Relaxed structures: Cd4SSeTe2

In Cd4SSeTe2, one Se atom in 4 was replaced by Br or I. All runs used one cell of 32 atoms, in which the atoms and the lattice relaxed.

Cd4SSeTe2 (Amm2), relaxed in r2SCAN (our DFT code):
{"group": "Amm2", "cell": {"a": 4.45, "b": 8.908, "c": 12.502}, "sites": [["Cd", "2b", 0.5, 0, 0.4907], ["Cd", "2b", 0.5, 0, 0.9856], ["Cd", "4d", 0, 0.242, 0.762], ["S", "2a", 0, 0, 0.8763], ["Se", "2a", 0, 0, 0.3734], ["Te", "4e", 0.5, 0.249, 0.125]]}

Br substituting for Se in Cd4SSeTe2 (Amm2), 1 in 4, relaxed in r2SCAN (our DFT code):
{"group": "Imm2", "cell": {"a": 8.982, "b": 17.977, "c": 12.513}, "sites": [["Br", "2a", 0, 0, 0.3759], ["Cd", "4c", 0.221, 0.5, 0.7523], ["Cd", "4c", 0.2418, 0, 0.7644], ["Cd", "4d", 0, 0.1236, 0.9824], ["Cd", "4d", 0, 0.1386, 0.5021], ["Cd", "4d", 0, 0.3719, 0.98], ["Cd", "4d", 0, 0.3763, 0.4928], ["Cd", "8e", 0.2405, 0.248, 0.7626], ["S", "2a", 0, 0, 0.8756], ["S", "2b", 0, 0.5, 0.8795], ["S", "4d", 0, 0.2479, 0.8752], ["Se", "2b", 0, 0.5, 0.3747], ["Se", "4d", 0, 0.253, 0.3718], ["Te", "8e", 0.2445, 0.3763, 0.1244], ["Te", "8e", 0.2464, 0.1266, 0.126]]}

Br substituting for Se in Cd4SSeTe2 (Amm2), 1 in 4, relaxed in PBEsol (our DFT code):
{"group": "Imm2", "cell": {"a": 8.883, "b": 17.792, "c": 12.4}, "sites": [["Br", "2a", 0, 0, 0.6245], ["Cd", "4c", 0.2212, 0.5, 0.2475], ["Cd", "4c", 0.2417, 0, 0.2357], ["Cd", "4d", 0, 0.1235, 0.0172], ["Cd", "4d", 0, 0.1378, 0.4991], ["Cd", "4d", 0, 0.3718, 0.0195], ["Cd", "4d", 0, 0.3761, 0.507], ["Cd", "8e", 0.2401, 0.2479, 0.2377], ["S", "2a", 0, 0, 0.1242], ["S", "2b", 0, 0.5, 0.1199], ["S", "4d", 0, 0.2478, 0.1245], ["Se", "2b", 0, 0.5, 0.6253], ["Se", "4d", 0, 0.2531, 0.6286], ["Te", "8e", 0.2445, 0.3764, 0.8754], ["Te", "8e", 0.2463, 0.1267, 0.8738]]}

Br substituting for Se in Cd4SSeTe2 (Amm2), 1 in 4, relaxed in LDA (CP2K):
{"group": "Imm2", "cell": {"a": 8.83, "b": 17.691, "c": 12.32}, "sites": [["Br", "2a", 0, 0, 0.6244], ["Cd", "4c", 0.222, 0.5, 0.2469], ["Cd", "4c", 0.2423, 0, 0.236], ["Cd", "4d", 0, 0.1234, 0.0166], ["Cd", "4d", 0, 0.1373, 0.5002], ["Cd", "4d", 0, 0.3717, 0.0191], ["Cd", "4d", 0, 0.3762, 0.507], ["Cd", "8e", 0.2405, 0.2479, 0.2379], ["S", "2a", 0, 0, 0.1243], ["S", "2b", 0, 0.5, 0.1193], ["S", "4d", 0, 0.2477, 0.1245], ["Se", "2b", 0, 0.5, 0.6253], ["Se", "4d", 0, 0.2532, 0.6288], ["Te", "8e", 0.2448, 0.3764, 0.8756], ["Te", "8e", 0.2464, 0.1267, 0.8737]]}

I substituting for Se in Cd4SSeTe2 (Amm2), 1 in 4, relaxed in r2SCAN (our DFT code):
{"group": "Imm2", "cell": {"a": 8.998, "b": 18.024, "c": 12.572}, "sites": [["Cd", "4c", 0.2136, 0.5, 0.7459], ["Cd", "4c", 0.2409, 0, 0.7642], ["Cd", "4d", 0, 0.1235, 0.9815], ["Cd", "4d", 0, 0.1437, 0.5108], ["Cd", "4d", 0, 0.3721, 0.9794], ["Cd", "4d", 0, 0.3762, 0.4899], ["Cd", "8e", 0.2406, 0.2494, 0.7637], ["I", "2a", 0, 0, 0.3772], ["S", "2a", 0, 0, 0.8755], ["S", "2b", 0, 0.5, 0.8782], ["S", "4d", 0, 0.2483, 0.8753], ["Se", "2b", 0, 0.5, 0.3734], ["Se", "4d", 0, 0.2523, 0.3723], ["Te", "8e", 0.2416, 0.3752, 0.1271], ["Te", "8e", 0.2478, 0.1274, 0.1235]]}

I substituting for Se in Cd4SSeTe2 (Amm2), 1 in 4, relaxed in PBEsol (our DFT code):
{"group": "Imm2", "cell": {"a": 8.899, "b": 17.834, "c": 12.457}, "sites": [["Cd", "4c", 0.2145, 0.5, 0.7465], ["Cd", "4c", 0.2406, 0, 0.764], ["Cd", "4d", 0, 0.1236, 0.9819], ["Cd", "4d", 0, 0.1427, 0.5094], ["Cd", "4d", 0, 0.3722, 0.9796], ["Cd", "4d", 0, 0.3762, 0.4904], ["Cd", "8e", 0.2402, 0.2493, 0.7634], ["I", "2a", 0, 0, 0.3768], ["S", "2a", 0, 0, 0.8757], ["S", "2b", 0, 0.5, 0.8787], ["S", "4d", 0, 0.2482, 0.8756], ["Se", "2b", 0, 0.5, 0.3734], ["Se", "4d", 0, 0.2525, 0.3719], ["Te", "8e", 0.2415, 0.3754, 0.1271], ["Te", "8e", 0.2476, 0.1275, 0.1238]]}

I substituting for Se in Cd4SSeTe2 (Amm2), 1 in 4, relaxed in LDA (CP2K):
{"group": "Imm2", "cell": {"a": 8.844, "b": 17.739, "c": 12.38}, "sites": [["Cd", "4c", 0.2148, 0.5, 0.2534], ["Cd", "4c", 0.2413, 0, 0.2363], ["Cd", "4d", 0, 0.1233, 0.0174], ["Cd", "4d", 0, 0.1424, 0.4913], ["Cd", "4d", 0, 0.3719, 0.02], ["Cd", "4d", 0, 0.3762, 0.51], ["Cd", "8e", 0.2407, 0.2493, 0.2368], ["I", "2a", 0, 0, 0.6231], ["S", "2a", 0, 0, 0.1243], ["S", "2b", 0, 0.5, 0.1208], ["S", "4d", 0, 0.248, 0.1244], ["Se", "2b", 0, 0.5, 0.6266], ["Se", "4d", 0, 0.2525, 0.6282], ["Te", "8e", 0.2415, 0.3754, 0.8729], ["Te", "8e", 0.2478, 0.1275, 0.8762]]}
